Relaxed structures: HfNb11Mn8Ru4

A second Hf atom was put on Nb sites at different distances from the first, in Hf-doped Nb3Mn2Ru. All runs used one cell of 24 atoms, in which the atoms and the lattice relaxed.

HfNb11Mn8Ru4 (I4/mmm), relaxed in r2SCAN:
{"group": "I4/mmm", "cell": {"a": 6.181, "c": 18.631}, "sites": [["Hf", "2a", 0, 0, 0], ["Mn", "16m", 0.2478, 0.2478, 0.4161], ["Nb", "2b", 0, 0, 0.5], ["Nb", "4c", 0, 0.5, 0], ["Nb", "4e", 0, 0, 0.1626], ["Nb", "4e", 0, 0, 0.3383], ["Nb", "8g", 0, 0.5, 0.1618], ["Ru", "8f", 0.25, 0.25, 0.25]]}

HfNb11Mn8Ru4 (I4/mmm), relaxed in PBEsol:
{"group": "I4/mmm", "cell": {"a": 6.135, "c": 18.498}, "sites": [["Hf", "2a", 0, 0, 0], ["Mn", "16m", 0.2477, 0.2477, 0.4164], ["Nb", "2b", 0, 0, 0.5], ["Nb", "4c", 0, 0.5, 0], ["Nb", "4e", 0, 0, 0.1624], ["Nb", "4e", 0, 0, 0.3384], ["Nb", "8g", 0, 0.5, 0.1617], ["Ru", "8f", 0.25, 0.25, 0.25]]}

HfNb5Mn4Ru2 (I4mm), close pair, relaxed in r2SCAN:
{"group": "I4mm", "cell": {"a": 6.202, "c": 18.634}, "sites": [["Hf", "2a", 0, 0, 0], ["Hf", "2a", 0, 0, 0.8354], ["Mn", "8c", 0.2449, 0.2449, 0.4169], ["Mn", "8c", 0.2478, 0.2478, 0.5839], ["Nb", "2a", 0, 0, 0.1627], ["Nb", "2a", 0, 0, 0.3386], ["Nb", "2a", 0, 0, 0.5001], ["Nb", "2a", 0, 0, 0.6615], ["Nb", "4b", 0, 0.5, 0.0001], ["Nb", "4b", 0, 0.5, 0.162], ["Nb", "4b", 0, 0.5, 0.3386], ["Ru", "8c", 0.2481, 0.2481, 0.2492]]}

HfNb5Mn4Ru2 (I4mm), close pair, relaxed in PBEsol:
{"group": "I4mm", "cell": {"a": 6.152, "c": 18.51}, "sites": [["Hf", "2a", 0, 0, 0], ["Hf", "2a", 0, 0, 0.8355], ["Mn", "8c", 0.245, 0.245, 0.4172], ["Mn", "8c", 0.2478, 0.2478, 0.5836], ["Nb", "2a", 0, 0, 0.1626], ["Nb", "2a", 0, 0, 0.3389], ["Nb", "2a", 0, 0, 0.5001], ["Nb", "2a", 0, 0, 0.6613], ["Nb", "4b", 0, 0.5, 0.0002], ["Nb", "4b", 0, 0.5, 0.1618], ["Nb", "4b", 0, 0.5, 0.3387], ["Ru", "8c", 0.248, 0.248, 0.2492]]}

HfNb5Mn4Ru2 (Imm2), middle pair, relaxed in r2SCAN:
{"group": "Imm2", "cell": {"a": 6.199, "b": 6.201, "c": 18.639}, "sites": [["Hf", "2a", 0, 0, 0.0002], ["Hf", "2b", 0, 0.5, 0.3359], ["Mn", "8e", 0.2475, 0.2478, 0.584], ["Mn", "8e", 0.2496, 0.2552, 0.9169], ["Nb", "2a", 0, 0, 0.1627], ["Nb", "2a", 0, 0, 0.3389], ["Nb", "2a", 0, 0, 0.5002], ["Nb", "2a", 0, 0, 0.6618], ["Nb", "2a", 0, 0, 0.838], ["Nb", "2b", 0, 0.5, 0.1616], ["Nb", "2b", 0, 0.5, 0.4999], ["Nb", "2b", 0, 0.5, 0.6621], ["Nb", "2b", 0, 0.5, 0.8384], ["Nb", "2b", 0, 0.5, 0], ["Ru", "8e", 0.2481, 0.2519, 0.7492]]}

HfNb5Mn4Ru2 (Imm2), middle pair, relaxed in PBEsol:
{"group": "Imm2", "cell": {"a": 6.15, "b": 6.152, "c": 18.515}, "sites": [["Hf", "2a", 0, 0, 0.0002], ["Hf", "2b", 0, 0.5, 0.336], ["Mn", "8e", 0.2474, 0.2478, 0.5837], ["Mn", "8e", 0.2498, 0.2551, 0.9172], ["Nb", "2a", 0, 0, 0.1625], ["Nb", "2a", 0, 0, 0.339], ["Nb", "2a", 0, 0, 0.5002], ["Nb", "2a", 0, 0, 0.6616], ["Nb", "2a", 0, 0, 0.8381], ["Nb", "2b", 0, 0.5, 0.1614], ["Nb", "2b", 0, 0.5, 0.5], ["Nb", "2b", 0, 0.5, 0.6619], ["Nb", "2b", 0, 0.5, 0.8387], ["Nb", "2b", 0, 0.5, 0], ["Ru", "8e", 0.248, 0.252, 0.7492]]}

HfNb5Mn4Ru2 (I4mm), far pair, relaxed in r2SCAN:
{"group": "I4mm", "cell": {"a": 6.199, "c": 18.642}, "sites": [["Hf", "2a", 0, 0, 0.6641], ["Hf", "2a", 0, 0, 0.9996], ["Mn", "8c", 0.2476, 0.2476, 0.416], ["Mn", "8c", 0.2497, 0.2497, 0.0831], ["Nb", "2a", 0, 0, 0.1619], ["Nb", "2a", 0, 0, 0.3381], ["Nb", "2a", 0, 0, 0.5002], ["Nb", "2a", 0, 0, 0.8376], ["Nb", "4b", 0, 0.5, 0.1613], ["Nb", "4b", 0, 0.5, 0.338], ["Nb", "4b", 0, 0.5, 0.4999], ["Ru", "8c", 0.248, 0.248, 0.2508]]}

HfNb5Mn4Ru2 (I4mm), far pair, relaxed in PBEsol:
{"group": "I4mm", "cell": {"a": 6.15, "c": 18.517}, "sites": [["Hf", "2a", 0, 0, 0.6641], ["Hf", "2a", 0, 0, 0.9995], ["Mn", "8c", 0.2475, 0.2475, 0.4163], ["Mn", "8c", 0.2498, 0.2498, 0.0828], ["Nb", "2a", 0, 0, 0.1616], ["Nb", "2a", 0, 0, 0.3383], ["Nb", "2a", 0, 0, 0.5002], ["Nb", "2a", 0, 0, 0.8377], ["Nb", "4b", 0, 0.5, 0.1612], ["Nb", "4b", 0, 0.5, 0.3382], ["Nb", "4b", 0, 0.5, 0.4999], ["Ru", "8c", 0.2479, 0.2479, 0.2508]]}
